Relaxed structures: ZrNbSn2S8

In ZrNbSn2S8, one Sn atom in 8 (site 2 of 2) was replaced by Ga or Bi. All runs used one cell of 48 atoms, in which the atoms and the lattice relaxed.

ZrNbSn2S8 (Pm), relaxed in rVV10:
{"group": "Pm", "cell": {"a": 6.556, "b": 3.666, "c": 11.647, "beta": 90.3}, "sites": [["Nb", "1b", 0.8441, 0.5, 0.1462], ["S", "1a", 0.3338, 0, 0.7527], ["S", "1a", 0.6718, 0, 0.2505], ["S", "1a", 0.9756, 0, 0.0072], ["S", "1a", 0.996, 0, 0.4974], ["S", "1b", 0.1543, 0.5, 0.2474], ["S", "1b", 0.5007, 0.5, 0.4968], ["S", "1b", 0.5373, 0.5, 0.9981], ["S", "1b", 0.8248, 0.5, 0.7508], ["Sn", "1a", 0.3339, 0, 0.1037], ["Sn", "1b", 0.1638, 0.5, 0.6257], ["Zr", "1a", 0.6639, 0, 0.6236]]}

Bi substituting for Sn (site 2 of 2) in ZrNbSn2S8 (Pm), 1 in 8, relaxed in r2SCAN+D3(BJ):
48
Lattice="6.4588 7.2412 0.0264 6.4588 -7.2412 0.0264 6.4112 0 -11.6957" pbc="T T T"
S 12.956 -3.579 -11.566
S 15.918 -1.819 -11.633
S 6.538 0 -11.616
S 15.918 1.819 -11.633
S 12.956 3.579 -11.566
S 13.108 0 -11.549
Sn 10.709 -3.657 -10.369
Sn 17.171 0 -10.391
Sn 10.709 3.657 -10.369
Bi 10.686 0 -10.345
Nb 7.447 -1.814 -10.087
Nb 7.447 1.814 -10.087
Nb 13.887 -1.804 -9.986
Nb 13.887 1.804 -9.986
S 11.865 -5.443 -8.846
S 8.567 -3.597 -8.799
S 15.025 0 -8.761
S 8.567 3.597 -8.799
S 11.865 5.443 -8.846
S 11.932 -1.924 -8.733
S 8.402 0 -8.732
S 11.932 1.924 -8.733
S 9.68 -5.431 -5.824
S 6.451 -3.614 -5.834
S 9.673 -1.808 -5.825
S 6.448 0 -5.827
S 12.909 0 -5.813
S 9.673 1.808 -5.825
S 6.451 3.614 -5.834
S 9.68 5.431 -5.824
Zr 8.614 -3.622 -4.362
Sn 5.38 -1.81 -4.382
Sn 11.838 -1.811 -4.367
Zr 8.615 0 -4.352
Sn 5.38 1.81 -4.382
Sn 11.838 1.811 -4.367
Zr 8.614 3.622 -4.362
Zr 15.072 0 -4.339
S 7.541 -5.431 -2.925
S 10.779 -3.618 -2.905
S 7.545 -1.812 -2.916
S 4.317 0 -2.923
S 10.783 0 -2.905
S 7.545 1.812 -2.916
S 10.779 3.618 -2.905
S 7.541 5.431 -2.925
S 2.989 -1.893 0.004
S 2.989 1.893 0.004

Bi substituting for Sn (site 2 of 2) in ZrNbSn2S8 (Pm), 1 in 8, relaxed in rVV10:
48
Lattice="6.5866 7.3495 0.0289 6.5866 -7.3495 0.0289 6.5332 0 -11.6213" pbc="T T T"
S 13.245 -3.639 -11.51
S 6.723 0 -11.545
S 13.378 0 -11.496
S 13.245 3.639 -11.51
Sn 10.914 -3.701 -10.396
Sn 17.508 0 -10.401
Sn 10.914 3.701 -10.396
Bi 10.896 0 -10.328
Nb 7.569 -1.833 -9.936
Nb 14.143 -1.826 -9.88
Nb 7.569 1.833 -9.936
Nb 14.143 1.826 -9.88
S 12.115 -5.509 -8.746
S 8.721 -3.657 -8.718
S 15.293 0 -8.671
S 8.721 3.657 -8.718
S 12.115 5.509 -8.746
S 12.186 -1.945 -8.635
S 8.577 0 -8.621
S 12.186 1.945 -8.635
S 9.858 -5.511 -5.816
S 6.595 -3.668 -5.822
S 9.851 -1.835 -5.812
S 6.594 0 -5.814
S 13.179 0 -5.798
S 9.851 1.835 -5.812
S 6.595 3.668 -5.822
S 9.858 5.511 -5.816
Zr 8.782 -3.676 -4.35
Sn 5.489 -1.836 -4.333
Sn 12.077 -1.839 -4.314
Zr 8.785 0 -4.332
Zr 15.368 0 -4.328
Sn 5.489 1.836 -4.333
Sn 12.077 1.839 -4.314
Zr 8.782 3.676 -4.35
S 7.722 -5.513 -2.883
S 7.724 -1.84 -2.872
S 4.368 0 -2.863
S 7.724 1.84 -2.872
S 7.722 5.513 -2.883
S 10.96 -3.674 -2.843
S 10.966 0 -2.84
S 10.96 3.674 -2.843
S 3.005 -1.897 -0.034
S 9.65 -1.852 0.005
S 3.005 1.897 -0.034
S 9.65 1.852 0.005
